Relaxed structures: K2TiBr4I2

Films of K2TiBr4I2 with (001) faces were cut to different thicknesses. Each has the bulk's composition, and bare surfaces. Indices refer to the conventional cell of the ordered crystal (C2/m). The in-plane lattice was held at the bulk's, and all atoms relaxed.

The (001) surface of K2TiBr4I2 (C2/m), 6.2 Å film, relaxed in HSE06:
9
Lattice="7.6695 -0.0169 0 -3.7029 6.581 0 0 0 16.9689" pbc="T T F"
I -1.532 3.47 6.559
Br 4.096 -0.004 7.192
Br 2.123 3.503 7.192
K 3.875 6.512 7.384
Ti 0.198 4.444 8.484
K 4.191 2.358 9.585
Br 0.003 2.31 9.777
Br -1.727 5.384 9.777
I 1.928 5.417 10.41

The (001) surface of K2TiBr4I2 (C2/m), 6.2 Å film, relaxed in PBEsol:
9
Lattice="7.4852 0.0007 0 -3.5992 6.3967 0 0 0 16.9689" pbc="T T F"
I -1.54 3.345 6.591
Br 3.979 0.046 7.175
Br 2.105 3.377 7.175
K 3.814 6.357 7.375
Ti 0.203 4.325 8.484
K 4.077 2.294 9.594
Br 0.026 2.208 9.794
Br -1.699 5.273 9.794
I 1.946 5.306 10.377

The (001) surface of K2TiBr4I2 (C2/m), 6.2 Å film, relaxed in r2SCAN:
9
Lattice="7.6082 0 0 -3.659 6.503 0 0 0 16.9689" pbc="T T F"
I -1.532 3.419 6.548
Br 4.061 0.038 7.186
Br 2.141 3.451 7.186
K 3.874 6.461 7.359
Ti 0.206 4.397 8.484
K 4.146 2.333 9.61
Br 0.01 2.252 9.782
Br -1.728 5.343 9.782
I 1.944 5.375 10.421

The (001) surface of K2TiBr4I2 (C2/m), 12.5 Å film, relaxed in HSE06:
18
Lattice="7.6695 -0.0169 0 -3.7029 6.581 0 0 0 23.2083" pbc="T T F"
I -1.481 3.499 6.309
Br 4.108 0.023 7.13
Br 2.152 3.5 7.13
K 3.834 6.49 7.23
Ti 0.142 4.412 8.297
Br -0.087 2.279 9.589
Br -1.8 5.324 9.589
K 4.073 2.292 9.776
I 1.84 5.368 10.329
I 2.457 1.382 12.88
K 0.224 4.458 13.433
Br 6.097 1.426 13.619
Br 4.383 4.471 13.619
Ti 4.155 2.338 14.912
K 0.462 0.26 15.978
Br 3.891 0.146 16.078
Br 2.145 3.25 16.078
I 5.777 3.251 16.899

The (001) surface of K2TiBr4I2 (C2/m), 12.5 Å film, relaxed in PBEsol:
18
Lattice="7.4852 0.0007 0 -3.5992 6.3967 0 0 0 23.2083" pbc="T T F"
I -1.501 3.367 6.496
Br 3.992 0.075 7.245
Br 2.136 3.373 7.245
K 3.779 6.337 7.374
Ti 0.151 4.296 8.439
Br -0.042 2.191 9.765
Br -1.748 5.224 9.765
K 4.016 2.26 9.856
I 1.887 5.273 10.412
I 2.321 1.306 12.797
Br 5.957 1.355 13.443
K 0.192 4.319 13.353
Br 4.25 4.388 13.443
Ti 4.058 2.283 14.769
K 0.43 0.242 15.834
Br 3.816 0.107 15.964
Br 2.072 3.206 15.964
I -1.776 3.212 16.712

The (001) surface of K2TiBr4I2 (C2/m), 12.5 Å film, relaxed in r2SCAN:
18
Lattice="7.6082 0 0 -3.659 6.503 0 0 0 23.2083" pbc="T T F"
I -1.494 3.44 6.395
Br 4.068 0.063 7.189
Br 2.165 3.445 7.189
K 3.841 6.442 7.293
Ti 0.157 4.369 8.379
Br -0.062 2.234 9.691
Br -1.782 5.29 9.691
K 4.082 2.297 9.813
I 1.885 5.341 10.392
I 2.392 1.346 12.816
K 0.195 4.391 13.396
Br 6.059 1.397 13.518
Br 4.339 4.454 13.518
Ti 4.12 2.318 14.83
K 0.436 0.245 15.916
Br 3.868 0.122 16.019
Br 2.112 3.243 16.019
I 5.771 3.247 16.813

The (001) surface of K2TiBr4I2 (C2/m), 18.7 Å film, relaxed in HSE06:
27
Lattice="7.6695 -0.0169 0 -3.7029 6.581 0 0 0 29.4476" pbc="T T F"
I -1.495 3.491 6.257
Br 4.1 0.015 7.049
Br 2.141 3.497 7.049
K 3.835 6.49 7.166
Ti 0.146 4.414 8.233
Br -0.082 2.283 9.526
Br -1.794 5.326 9.526
K 4.112 2.314 9.651
I 1.847 5.372 10.249
I 2.459 1.383 12.691
K 0.178 4.433 13.319
Br 6.096 1.408 13.524
Br 4.368 4.479 13.524
Ti 4.099 2.306 14.724
Br 3.83 0.133 15.924
Br 2.102 3.204 15.924
K 0.35 0.197 16.129
I 5.739 3.229 16.756
I 2.647 5.822 19.199
K 4.085 2.299 19.797
Br 0.61 2.347 19.922
Br -1.381 5.884 19.922
Ti 0.382 0.215 21.215
K 0.66 4.704 22.282
Br 6.057 1.116 22.398
Br 4.098 4.598 22.398
I 2.023 1.139 23.19

The (001) surface of K2TiBr4I2 (C2/m), 18.7 Å film, relaxed in PBEsol:
27
Lattice="7.4852 0.0007 0 -3.5992 6.3967 0 0 0 29.4476" pbc="T T F"
I -1.498 3.368 6.499
Br 3.995 0.075 7.244
Br 2.137 3.376 7.244
K 3.783 6.339 7.366
Ti 0.156 4.299 8.445
Br -0.042 2.189 9.763
K 4.037 2.271 9.826
Br -1.75 5.225 9.763
I 1.884 5.271 10.421
I 2.33 1.311 12.741
K 0.171 4.307 13.363
Br 5.968 1.341 13.49
Br 4.244 4.405 13.49
Ti 4.006 2.254 14.724
Br 3.767 0.102 15.958
Br 2.043 3.167 15.958
K 0.355 0.2 16.085
I 5.681 3.196 16.706
I 2.528 5.633 19.027
K 3.974 2.236 19.622
Br 0.568 2.318 19.685
Br -1.323 5.679 19.685
Ti 0.369 0.208 21.002
K 0.629 4.565 22.082
Br 5.874 1.132 22.204
Br 4.016 4.433 22.204
I 2.024 1.139 22.949

The (001) surface of K2TiBr4I2 (C2/m), 18.7 Å film, relaxed in r2SCAN:
27
Lattice="7.6082 0 0 -3.659 6.503 0 0 0 29.4476" pbc="T T F"
I -1.507 3.433 6.329
Br 4.055 0.053 7.122
Br 2.15 3.438 7.122
K 3.829 6.435 7.218
Ti 0.145 4.362 8.317
Br -0.079 2.222 9.621
Br -1.801 5.282 9.621
K 4.083 2.297 9.718
I 1.864 5.33 10.334
I 2.394 1.347 12.708
K 0.172 4.377 13.351
Br 6.061 1.379 13.494
Br 4.324 4.465 13.494
Ti 4.071 2.291 14.724
Br 3.818 0.117 15.953
Br 2.082 3.203 15.953
K 0.362 0.204 16.096
I 5.748 3.234 16.74
I 2.62 5.755 19.114
K 4.06 2.284 19.729
Br 0.613 2.359 19.827
Br -1.324 5.802 19.827
Ti 0.389 0.219 21.131
K 0.654 4.649 22.23
Br 5.992 1.143 22.325
Br 4.087 4.528 22.325
I 2.041 1.149 23.119
